Magnetic moments of Ta6Co16GeSi6 (Fm-3m)

The starting structure is that of Ta6Co16Ge7 (Fm-3m), with the Ge on one of its sites replaced by Si.

VASP relaxed the atoms and the lattice in PBE, with PBE PAW potentials (Si, Co, Ge_d, Ta_pv), a 520 eV cutoff, Gaussian smearing of 0.1 eV and 4×4×4 k-points along the computed cell's own vectors. The spins are collinear and spin–orbit coupling is left out, so no moment has an orbital part. An atom's moment is the part within a sphere round it, so the atoms' moments needn't add up to the cell's.

Computing times, on virtual CPUs of a shared Intel Xeon server
Method | k-points | Work | Runs | Total CPU time
PBE (VASP) | 4×4×4 | 1 cell of 29 atoms, relaxed | 2 | 66 min
A total includes any relaxation, mostly from another method's geometry, and further runs for band edges, spin states, other properties or references, whose cells and meshes can differ.

The PBE formation energy is against the pure elements, each relaxed by the same method, and has no fitted corrections. In a test on known compounds, such values lay typically 0.05 eV per atom from measured enthalpies, and over 0.18 in one case of ten. It doesn't show whether the crystal is stable against other compounds.

Net spin moment of the 29-atom cell: PBE gives 0.01 μB
Formation energy: PBE gives −0.543 eV/atom
Volume: PBE gives 12.07 Å³ per atom

In PBE the state given has no atom with a moment of 0.1 μB or more, and no gap or one of under 0.1 eV. Its spins started with sizes of 2.5 μB on Co. The crystal was relaxed from a start with parallel spins. No antiparallel start was tried, and one might keep its moments. The relaxation kept the symmetry of the atoms and their starting spins. Any distortions of under 0.02 Å were then averaged out.

The crystal is cubic, Fm-3m (No. 225), with a = 11.188 Å. These and the sites are of the conventional cell, and the computed one has 29 atoms.

Element | Site | Position | Spin moment in PBE (μB)
Si | 24d | 0, 1/4, 1/4 | 0.00
Co | 32f | 0.1200, 0.1200, 0.1200 | 0.00
Co | 32f | 0.1659, 0.1659, 0.3341 | 0.00
Ge | 4a | 0, 0, 0 | 0.00
Ta | 24e | 0, 0, 0.2984 | 0.00